Relaxed structures: InAlPSb

One point defect at a time was put into InAlPSb: Al vacancy; P vacancy; In vacancy. The perfect cell has 28 atoms. Its lattice was held, and the atoms relaxed.

A neutral Al vacancy in InAlPSb (R3m), 28-atom cell, relaxed in PBEsol (VASP):
{"group": "R3", "cell": {"a": 11.277, "c": 20.752}, "sites": [["Al", "9b", 0.057, 0.2481, 0.6585], ["Al", "9b", 0.1445, 0.7277, 0.9932], ["In", "3a", 0, 0, 0.508], ["In", "9b", 0.0474, 0.2361, 0.1718], ["In", "9b", 0.1502, 0.7117, 0.5084], ["P", "3a", 0, 0, 0.8912], ["P", "9b", 0.0483, 0.2402, 0.5446], ["P", "9b", 0.1418, 0.7157, 0.8795], ["Sb", "3a", 0, 0, 0.3714], ["Sb", "9b", 0.0352, 0.1932, 0.0349], ["Sb", "9b", 0.1455, 0.722, 0.3714]]}

A neutral P vacancy in InAlPSb (R3m), 28-atom cell, spin-polarized, relaxed in PBEsol (VASP):
{"group": "R3", "cell": {"a": 11.277, "c": 20.752}, "sites": [["Al", "3a", 0, 0, 0.3874], ["Al", "9b", 0.0463, 0.2386, 0.0885], ["Al", "9b", 0.1415, 0.7145, 0.4236], ["In", "3a", 0, 0, 0.9367], ["In", "9b", 0.0459, 0.2332, 0.5998], ["In", "9b", 0.1543, 0.7122, 0.944], ["P", "9b", 0.0451, 0.2394, 0.9742], ["P", "9b", 0.1414, 0.7134, 0.3095], ["Sb", "3a", 0, 0, 0.8017], ["Sb", "9b", 0.0445, 0.2237, 0.4608], ["Sb", "9b", 0.1455, 0.7134, 0.805]]}

A neutral In vacancy in InAlPSb (R3m), 28-atom cell, spin-polarized, relaxed in PBEsol (VASP) (doubtful):
{"group": "R3", "cell": {"a": 11.277, "c": 20.752}, "sites": [["Al", "3a", 0, 0, 0.5618], ["Al", "9b", 0.0471, 0.2366, 0.2228], ["Al", "9b", 0.1496, 0.7108, 0.5655], ["In", "9b", 0.0432, 0.2419, 0.7474], ["In", "9b", 0.1433, 0.72, 0.0812], ["P", "3a", 0, 0, 0.4493], ["P", "9b", 0.0448, 0.225, 0.1105], ["P", "9b", 0.1417, 0.71, 0.4514], ["Sb", "3a", 0, 0, 0.9638], ["Sb", "9b", 0.0473, 0.2398, 0.61], ["Sb", "9b", 0.1438, 0.7134, 0.9435]]}
